Computed properties of Ta2W2Ag (I4/mmm)

Ta2W2Ag was derived from Ta2W2Ru (I4/mmm) by replacing Ru by Ag.

How was it computed?
r2SCAN: meta-GGA DFT (our DFT code), gave the structure
HSE06: hybrid DFT (our DFT code), relaxed for itself

Computing times, on virtual CPUs of a shared AMD EPYC server
Method | k-points | One run
r2SCAN (our DFT code) | 11×11×11 | 65 s on 1 CPU
LAK (VASP) | 11×11×11 | not given
HSE06 (our DFT code) | 9×9×9 | 39 s on 8 CPUs
One run is the wall time to compute the 5-atom cell from scratch, at fixed geometry with those k-points, plus any analysis of its bands, orbitals and charges, which differs between methods.

The plasma energy is the unscreened one, from the bands' slopes on the Fermi surface, which was sampled on a fine grid of its own, and not on the k-mesh. It is not the plasmon's energy, which is shifted by transitions between bands. Among metals that have been measured, Drude fits to optical data mostly come within 10% of such values for simple and noble metals. They are up to about 40% lower for transition metals and their compounds, and lower still for strongly correlated ones. The mean over directions is a root mean square, and can be far from the value in any one direction: here the values in the basal plane and along c differ by a factor of up to 1.6. Spin-orbit coupling can matter with Ta and W: in tests on metals with 5d elements, it lowered the plasma energy by 5% typically and 17% at most. The product ρλ of resistivity and mean free path follows from the Fermi surface alone, which was sampled on a fine grid of its own, and not on the k-mesh. It assumes one mean free path λ for all electrons, and gives neither ρ nor λ by itself. The smaller it is, the less resistivity a thin film's or wire's surfaces add. As a guide to real films it is rough: among metals that have been measured, fits to resistivity against thickness match it for some, and are larger for most, at times tenfold. The mean over directions is a harmonic one, and can be far from the value in any one direction: here the values in the basal plane and along c differ by a factor of up to 2.2. Spin-orbit coupling can matter with Ta and W: in tests on W and Pt, it raised ρλ by 10 to 25%. HSE06 tends to make a metal's bands too wide and its moments too large, so a GGA is often nearer to measurement.

What does the calculation predict?
Property | Method and value
Formation energy (eV/atom) | r2SCAN gives 0.252, HSE06 gives 0.253
Volume per atom (Å³) | r2SCAN gives 17.06, HSE06 gives 17.06
Drude plasma energy (mean over directions), in eV | r2SCAN gives 3.77
Resistivity times mean free path, ρλ (mean over directions), in 10⁻¹⁶ Ω m² | r2SCAN gives 12.8

It has no band gap in r2SCAN, and the states at the Fermi level are mainly Ta d and W d. It has none in HSE06 either. VdW-DF2 in the program VASP disagrees on the volume per atom, giving 18.68 Å³.

What is known of its stability?
At 0 K, r2SCAN finds no imaginary vibration at the zone centre, though PBEsol in our DFT code finds an imaginary vibration in a supercell of 320 atoms, which may only come from too few k-points. In r2SCAN it is unstable against its elements.

Where are the atoms?
The crystal is tetragonal (I4/mmm). Its primitive cell in POSCAR format:
Ta2W2Ag
1.0
0 -3.2223 0
-3.2223 0 0
1.6112 -1.6112 -8.214
Ag Ta W
1 2 2
Direct
0 0 0
0.395 0.605 0.2099
0.605 0.395 0.7901
0.2031 0.7969 0.5939
0.7969 0.2031 0.4061